Pb5ZnSe6 (C2/m)

This crystal was built from Pb5ZnS6 (C2/m; itself made from PbS by substitution) by replacing S by Se.

Method
We optimised the atoms and lattice with plane-wave HSE06 in VASP, keeping the symmetry. We then ran G0W0@r2SCAN (VASP) on the result. For comparison we relaxed it with r2SCAN (VASP).

Computing times, on virtual CPUs of a shared AMD EPYC server
Method | k-points | One run
HSE06 (VASP) | 3×2×3 | 7.3 min on 16 CPUs
r2SCAN (VASP) | 7×4×7 | 4.6 min on 16 CPUs
mBJ (VASP) | 7×4×7 | 5.9 min on 6 CPUs
G0W0@r2SCAN (VASP) | 4×2×4 | 80 min on 16 CPUs
One run is the wall time to compute the 12-atom cell from scratch, at fixed geometry with those k-points, plus any analysis of its bands, orbitals and charges, which differs between methods. Semilocal runs correct the energies, forces and stresses of HSE06 (VASP) for a coarse k-mesh, and a single run's time leaves them out.

A machine-learned potential finds that this structure, once disturbed, distorts and gains at least 17 meV per atom. The G0W0@r2SCAN gap is rough, as its basis and k-mesh aren't fully converged. Spin-orbit coupling is left out of the properties listed below, though the crystal holds Pb. The HSE06 k-mesh is coarse, which can put its gap about 0.1 eV off.

Structure
The crystal is monoclinic (C2/m). Its primitive cell in extended XYZ format, in Å:
12
Lattice="0 4.3351 0 -2.1302 0 8.3701 9.3616 -2.1675 -0.1776" pbc="T T T"
Se 5.916 0 3.383
Se -0.467 0 2.18
Se 2.953 2.168 0.766
Se 4.279 0 7.427
Se 7.698 2.168 6.012
Se 1.315 2.168 4.81
Zn -1.065 2.168 4.185
Pb 2.272 0 2.813
Pb 5.989 2.168 1.25
Pb 0 2.168 0
Pb 1.242 0 6.942
Pb 4.959 2.168 5.379

Properties
Method | Band gap (eV) | Formation energy (eV/atom) | Volume per atom (Å³) | Harmonic-mean hole mass (m_e)
HSE06 | 1.13 | −0.577 | 28.17 | n/a
G0W0@r2SCAN | 1.02 | n/a | n/a | n/a
r2SCAN | 0.92 | −0.628 | 28.19 | 0.32

In HSE06 the gap is indirect. PBEsol in the program VASP disagrees on the band gap, giving 0.45 eV. Local-orbital LDA in the program GPAW disagrees on the band gap, giving 0.57 eV.

Stability
At 0 K, the machine-learned potential PET-MAD-S 1.6 finds it unstable, with imaginary vibration at the zone centre (down to 91i cm⁻¹).